Computed properties of Ag2Ti3TeP6O24 (R3)

Ag2Ti3TeP6O24 was built from Cu2Ti3TeP6O24 (R3) by replacing Cu by Ag.

Method
r2SCAN: meta-GGA DFT (our DFT code), gave the structure
HSE06+D3(BJ): hybrid DFT (our DFT code), at the r2SCAN geometry

Computing times, on virtual CPUs of a shared Intel Xeon (Granite Rapids) server
Method | k-points | One run
r2SCAN (our DFT code) | 3×3×3 | 2.2 min on 4 CPUs
r2SCAN (VASP) | 3×3×3 | not given
SCAN (VASP) | 3×3×3 | not given
HSE06+D3(BJ) (our DFT code) | 2×2×2 | 7.6 min on 2 CPUs
One run is the wall time to compute the 36-atom cell from scratch, at fixed geometry with those k-points, plus any analysis of its bands, orbitals and charges, which differs between methods.

Spin-orbit coupling is left out of the properties listed below, though the crystal holds Te. The formation energy's elemental references include orthorhombic P.

Structure
data_Ag2Ti3TeP6O24
_symmetry_space_group_name_H-M 'R3'
_symmetry_Int_Tables_number 146
_cell_length_a 8.553
_cell_length_b 8.553
_cell_length_c 22.352
_cell_angle_alpha 90
_cell_angle_beta 90
_cell_angle_gamma 120
loop_
_atom_site_label
_atom_site_fract_x
_atom_site_fract_y
_atom_site_fract_z
O1 0.1648 0.1953 0.3078
O2 0.2066 0.06 0.0928
O3 0.5045 0.109 0.1353
O4 0.1935 0.017 0.4073
O5 0.1553 0.2062 0.195
O6 0.4382 0.2637 0.2502
O7 0.1793 0.1733 0.5877
O8 0.4709 0.1551 0.0257
P1 0.2718 0.287 0.2515
P2 0.3738 0.0427 0.081
Ti1 0 0 0.1475
Ti2 0 0 0.355
Ti3 0 0 0.6443
Ag1 0 0 0.0006
Ag2 0 0 0.4976
Te1 0 0 0.8524

Properties
Property | Method and value
Band gap (eV) | r2SCAN gives 2.33, HSE06+D3(BJ) gives 3.42
Formation energy (eV/atom) | r2SCAN gives −2.351
Volume per atom (Å³) | r2SCAN gives 13.11
Harmonic-mean hole mass (m_e) | r2SCAN gives 4.28

In r2SCAN the gap is nearly direct; the conduction edge is mainly Ti d. In VASP, r2SCAN gives a harmonic-mean hole mass of 3.88 m_e.

Stability
At 0 K, the machine-learned potential MACE-MPA-0 finds no imaginary vibration at the zone centre.